Relaxed structures: Sr4ScTi3O12

One point defect at a time was put into Sr4ScTi3O12: Sc-on-Ti antisite; Sr-on-Ti antisite. The perfect cell has 40 atoms. Its lattice was held, and the atoms relaxed.

Sr4ScTi3O12 (Im-3m), relaxed in r2SCAN (VASP):
{"group": "Im-3m", "cell": {"a": 7.926}, "sites": [["O", "12d", 0, 0.25, 0.5], ["O", "12e", 0, 0, 0.2596], ["Sc", "2a", 0, 0, 0], ["Sr", "8c", 0.25, 0.25, 0.25], ["Ti", "6b", 0, 0, 0.5]]}

Sr4ScTi3O12 (Im-3m), relaxed in PBEsol (VASP):
{"group": "Im-3m", "cell": {"a": 7.888}, "sites": [["O", "12d", 0, 0.25, 0.5], ["O", "12e", 0, 0, 0.2592], ["Sc", "2a", 0, 0, 0], ["Sr", "8c", 0.25, 0.25, 0.25], ["Ti", "6b", 0, 0, 0.5]]}

A neutral Sc-on-Ti antisite in Sr4ScTi3O12 (Im-3m), 40-atom cell, relaxed in r2SCAN (VASP):
{"group": "P4/mmm", "cell": {"a": 7.926, "c": 7.926}, "sites": [["O", "2g", 0, 0, 0.2498], ["O", "2h", 0.5, 0.5, 0.2402], ["O", "4i", 0, 0.5, 0.2482], ["O", "4l", 0, 0.2606, 0], ["O", "4m", 0, 0.2595, 0.5], ["O", "4n", 0.2504, 0.5, 0], ["O", "4o", 0.2418, 0.5, 0.5], ["Sc", "1a", 0, 0, 0], ["Sc", "1b", 0, 0, 0.5], ["Sc", "1d", 0.5, 0.5, 0.5], ["Sr", "8r", 0.2501, 0.2501, 0.2493], ["Ti", "1c", 0.5, 0.5, 0], ["Ti", "2e", 0, 0.5, 0.5], ["Ti", "2f", 0, 0.5, 0]]}

A neutral Sc-on-Ti antisite in Sr4ScTi3O12 (Im-3m), 40-atom cell, relaxed in PBEsol (VASP):
{"group": "P4/mmm", "cell": {"a": 7.888, "c": 7.888}, "sites": [["O", "2g", 0, 0, 0.2498], ["O", "2h", 0.5, 0.5, 0.2405], ["O", "4i", 0, 0.5, 0.2484], ["O", "4l", 0, 0.2601, 0], ["O", "4m", 0, 0.2591, 0.5], ["O", "4n", 0.2503, 0.5, 0], ["O", "4o", 0.2421, 0.5, 0.5], ["Sc", "1a", 0, 0, 0], ["Sc", "1b", 0, 0, 0.5], ["Sc", "1d", 0.5, 0.5, 0.5], ["Sr", "8r", 0.2501, 0.2501, 0.2493], ["Ti", "1c", 0.5, 0.5, 0], ["Ti", "2e", 0, 0.5, 0.5], ["Ti", "2f", 0, 0.5, 0]]}

A neutral Sr-on-Ti antisite in Sr4ScTi3O12 (Im-3m), 40-atom cell, relaxed in r2SCAN (VASP):
{"group": "P4/mmm", "cell": {"a": 7.926, "c": 7.926}, "sites": [["O", "2g", 0, 0, 0.2366], ["O", "2h", 0.5, 0.5, 0.2399], ["O", "4i", 0, 0.5, 0.2463], ["O", "4l", 0, 0.2611, 0], ["O", "4m", 0, 0.2721, 0.5], ["O", "4n", 0.2511, 0.5, 0], ["O", "4o", 0.2435, 0.5, 0.5], ["Sc", "1a", 0, 0, 0], ["Sc", "1d", 0.5, 0.5, 0.5], ["Sr", "1b", 0, 0, 0.5], ["Sr", "8r", 0.2536, 0.2536, 0.246], ["Ti", "1c", 0.5, 0.5, 0], ["Ti", "2e", 0, 0.5, 0.5], ["Ti", "2f", 0, 0.5, 0]]}

A neutral Sr-on-Ti antisite in Sr4ScTi3O12 (Im-3m), 40-atom cell, relaxed in PBEsol (VASP):
{"group": "P4/mmm", "cell": {"a": 7.888, "c": 7.888}, "sites": [["O", "2g", 0, 0, 0.2368], ["O", "2h", 0.5, 0.5, 0.2403], ["O", "4i", 0, 0.5, 0.2466], ["O", "4l", 0, 0.2607, 0], ["O", "4m", 0, 0.2715, 0.5], ["O", "4n", 0.251, 0.5, 0], ["O", "4o", 0.2437, 0.5, 0.5], ["Sc", "1a", 0, 0, 0], ["Sc", "1d", 0.5, 0.5, 0.5], ["Sr", "1b", 0, 0, 0.5], ["Sr", "8r", 0.2541, 0.2541, 0.2456], ["Ti", "1c", 0.5, 0.5, 0], ["Ti", "2e", 0, 0.5, 0.5], ["Ti", "2f", 0, 0.5, 0]]}
